Monoclinic MoPt2Se3Te3 from first principles

This crystal was derived from VPt2Se3Te3 (Cm; itself made from PtSe2 by substitution) by replacing V by Mo.

How was it computed?
rev-vdW-DF2: plane-wave DFT (VASP), gave the structure
HSE06: hybrid DFT (VASP), at the rev-vdW-DF2 geometry

Computing times, on virtual CPUs of a shared Intel Xeon server
Method | k-points | One run
rev-vdW-DF2 (VASP) | 8×6×8 | not given
HSE06 (VASP) | 5×3×5 | not given
PBEsol+DMFT (w2dynamics) | 10×6×10 | 29 min on 8 CPUs
One run is the wall time to compute the 9-atom cell from scratch, at fixed geometry with those k-points, plus any analysis of its bands, orbitals and charges, which differs between methods. DMFT's k-points and times are for primitive cells, which can have fewer atoms, and one run covers its bands and all the iterations of its loop.

A machine-learned potential finds that this structure, once disturbed, distorts and gains at least 45 meV per atom. The density of states is a broadened average over interpolated bands, and can be 20% or more from the value at the Fermi level itself. The spins were started parallel, and another order may lie lower.

Where are the atoms?
{"space_group": "Cm (No. 8)", "abc_angstrom": [20.301, 3.78, 5.529], "angles": [90, 90.77, 90], "sites": [["Mo", "2a", 0.9926, 0, 0.0166], ["Se", "2a", 0.4413, 0, 0.2668], ["Se", "2a", 0.7788, 0, 0.2459], ["Se", "2a", 0.2263, 0, 0.7542], ["Te", "2a", 0.558, 0, 0.7388], ["Te", "2a", 0.8848, 0, 0.7247], ["Te", "2a", 0.1137, 0, 0.2556], ["Pt", "2a", 0.3317, 0, 0.0056], ["Pt", "2a", 0.6728, 0, 0.9918]]}

What does the calculation predict?
Formation energy (eV/atom): rev-vdW-DF2 gives −0.199
Spin moment per atom (μB): rev-vdW-DF2 gives 0.11, HSE06 gives 0.26
Volume per atom (Å³): rev-vdW-DF2 gives 23.57
Density of states at E_F (states/eV per atom): rev-vdW-DF2 gives 0.56

It has no band gap in rev-vdW-DF2. Dynamical mean-field theory (PBEsol+DMFT in w2dynamics; U = 3.2 eV and J = 0.53 eV on Mo d; a static U of 3 eV on Se p and 2 eV on Te p) describes the paramagnet at 600 K. Such results depend on U and J, and some true Mott insulators stay metals. The paramagnet is a bad metal, in which d electrons of Mo scatter too strongly to form quasiparticles, so it has no mass enhancement. It has unscreened d moments of up to 1.9 μB.